Relaxed structures: C

Biaxial strain was applied to pure C in the (110) plane. Positive strain is tensile. The atoms and the rest of the lattice relaxed, so that the only stress is the imposed one.

C (Fd-3m), +1% biaxial strain in the (110) plane, relaxed in PBE (Quantum ESPRESSO):
{"group": "Imma", "cell": {"a": 2.522, "b": 2.55, "c": 3.606}, "sites": [["C", "4e", 0, 0.25, 0.8751]]}

C (Fd-3m), +2% biaxial strain in the (110) plane, relaxed in PBE (Quantum ESPRESSO):
{"group": "Imma", "cell": {"a": 2.519, "b": 2.575, "c": 3.642}, "sites": [["C", "4e", 0, 0.25, 0.8751]]}

C (Fd-3m), +3% biaxial strain in the (110) plane, relaxed in PBE (Quantum ESPRESSO):
{"group": "Imma", "cell": {"a": 2.517, "b": 2.6, "c": 3.678}, "sites": [["C", "4e", 0, 0.25, 0.875]]}

C (Fd-3m), +3% biaxial strain in the (110) plane, other dimensions held, relaxed in PBE (Quantum ESPRESSO):
{"group": "Imma", "cell": {"a": 2.525, "b": 2.6, "c": 3.678}, "sites": [["C", "4e", 0, 0.25, 0.875]]}
